Relaxed structures: YOCl

In YOCl, every Y atom was replaced by Sc, La or Lu. Each began in the structure of YOCl, and the atoms and the lattice relaxed within its symmetry.

ScOCl (P4/nmm), unstable to distortion according to a learned potential, relaxed in PBE (VASP) (doubtful):
{"group": "P4/nmm", "origin": 2, "cell": {"a": 3.569, "c": 8.541}, "sites": [["Cl", "2c", 0.25, 0.25, 0.6988], ["O", "2a", 0.25, 0.75, 0], ["Sc", "2c", 0.25, 0.25, 0.1247]]}

ScOCl (P4/nmm), unstable to distortion according to a learned potential, relaxed in PBEsol (our DFT code):
{"group": "P4/nmm", "origin": 2, "cell": {"a": 3.52, "c": 7.931}, "sites": [["Cl", "2c", 0.25, 0.25, 0.6816], ["O", "2a", 0.25, 0.75, 0], ["Sc", "2c", 0.25, 0.25, 0.1331]]}

ScOCl (P4/nmm), unstable to distortion according to a learned potential, relaxed in r2SCAN (our DFT code):
{"group": "P4/nmm", "origin": 2, "cell": {"a": 3.548, "c": 7.954}, "sites": [["Cl", "2c", 0.25, 0.25, 0.6807], ["O", "2a", 0.25, 0.75, 0], ["Sc", "2c", 0.25, 0.25, 0.1325]]}

LuOCl (P4/nmm), relaxed in r2SCAN (our DFT code) (doubtful: it relaxed to a cell whose proportions differ from the given one's by over 8%):
{"group": "P4/nmm", "origin": 2, "cell": {"a": 3.72, "c": 7.515}, "sites": [["Cl", "2c", 0.25, 0.25, 0.6582], ["Lu", "2c", 0.25, 0.25, 0.1495], ["O", "2a", 0.25, 0.75, 0]]}

LaOCl (P4/nmm), held on the lattice of YOCl, relaxed in PBE (VASP):
{"group": "P4/nmm", "origin": 2, "cell": {"a": 3.909, "c": 6.757}, "sites": [["Cl", "2c", 0.25, 0.25, 0.6274], ["La", "2c", 0.25, 0.25, 0.1855], ["O", "2a", 0.25, 0.75, 0]]}

LaOCl (P4/nmm), held on the lattice of YOCl, relaxed in PBEsol (our DFT code):
{"group": "P4/nmm", "origin": 2, "cell": {"a": 3.863, "c": 6.58}, "sites": [["Cl", "2c", 0.25, 0.25, 0.6288], ["La", "2c", 0.25, 0.25, 0.1883], ["O", "2a", 0.25, 0.75, 0]]}

LaOCl (P4/nmm), held on the lattice of YOCl, relaxed in r2SCAN (our DFT code):
{"group": "P4/nmm", "origin": 2, "cell": {"a": 3.889, "c": 6.714}, "sites": [["Cl", "2c", 0.25, 0.25, 0.6283], ["La", "2c", 0.25, 0.25, 0.1865], ["O", "2a", 0.25, 0.75, 0]]}
